Relaxed structures: TaSe2

In TaSe2, one Ta atom in 12 (site 2 of 2) was replaced by Ti, La or Hf. All runs used one cell of 36 atoms, in which the atoms and the lattice relaxed.

Ti substituting for Ta (site 2 of 2) in TaSe2 (P63/mmc), 1 in 12, spin-polarized, relaxed in r2SCAN+D3(BJ) (doubtful):
{"group": "P-62m", "cell": {"a": 6.016, "c": 25.19}, "sites": [["Se", "6i", 0, 0.3328, 0.4351], ["Se", "6i", 0, 0.3333, 0.1857], ["Se", "6i", 0, 0.6666, 0.3156], ["Se", "6i", 0, 0.6667, 0.0656], ["Ta", "1a", 0, 0, 0], ["Ta", "2c", "1/3", "2/3", 0], ["Ta", "2d", "1/3", "2/3", 0.5], ["Ta", "2e", 0, 0, 0.2507], ["Ta", "4h", "1/3", "2/3", 0.2506], ["Ti", "1b", 0, 0, 0.5]]}

La substituting for Ta (site 2 of 2) in TaSe2 (P63/mmc), 1 in 12, relaxed in rVV10:
{"group": "P-62m", "cell": {"a": 6.224, "c": 25.31}, "sites": [["La", "1b", 0, 0, 0.5], ["Se", "6i", 0, 0.334, 0.1827], ["Se", "6i", 0, 0.3805, 0.4309], ["Se", "6i", 0, 0.6667, 0.0655], ["Se", "6i", 0, 0.668, 0.3123], ["Ta", "1a", 0, 0, 0], ["Ta", "2c", "1/3", "2/3", 0], ["Ta", "2d", "1/3", "2/3", 0.5], ["Ta", "2e", 0, 0, 0.247], ["Ta", "4h", "1/3", "2/3", 0.2477]]}

La substituting for Ta (site 2 of 2) in TaSe2 (P63/mmc), 1 in 12, relaxed in r2SCAN+D3(BJ):
{"group": "P-62m", "cell": {"a": 6.138, "c": 25.185}, "sites": [["La", "1b", 0, 0, 0.5], ["Se", "6i", 0, 0.3339, 0.1835], ["Se", "6i", 0, 0.3821, 0.4319], ["Se", "6i", 0, 0.6667, 0.0645], ["Se", "6i", 0, 0.6679, 0.3111], ["Ta", "1a", 0, 0, 0], ["Ta", "2c", "1/3", "2/3", 0], ["Ta", "2d", "1/3", "2/3", 0.5], ["Ta", "2e", 0, 0, 0.2468], ["Ta", "4h", "1/3", "2/3", 0.2475]]}

Hf substituting for Ta (site 2 of 2) in TaSe2 (P63/mmc), 1 in 12, relaxed in rVV10:
{"group": "P-62m", "cell": {"a": 6.121, "c": 25.353}, "sites": [["Hf", "1b", 0, 0, 0.5], ["Se", "6i", 0, 0.3333, 0.1837], ["Se", "6i", 0, 0.3431, 0.433], ["Se", "6i", 0, 0.6667, 0.0661], ["Se", "6i", 0, 0.6668, 0.3151], ["Ta", "1a", 0, 0, 0], ["Ta", "2c", "1/3", "2/3", 0], ["Ta", "2d", "1/3", "2/3", 0.5], ["Ta", "2e", 0, 0, 0.2494], ["Ta", "4h", "1/3", "2/3", 0.2494]]}

Hf substituting for Ta (site 2 of 2) in TaSe2 (P63/mmc), 1 in 12, relaxed in r2SCAN+D3(BJ):
{"group": "P-62m", "cell": {"a": 6.038, "c": 25.174}, "sites": [["Hf", "1b", 0, 0, 0.5], ["Se", "6i", 0, 0.3334, 0.1844], ["Se", "6i", 0, 0.3435, 0.4339], ["Se", "6i", 0, 0.6667, 0.0653], ["Se", "6i", 0, 0.6668, 0.3139], ["Ta", "1a", 0, 0, 0], ["Ta", "2c", "1/3", "2/3", 0], ["Ta", "2d", "1/3", "2/3", 0.5], ["Ta", "2e", 0, 0, 0.2491], ["Ta", "4h", "1/3", "2/3", 0.2492]]}
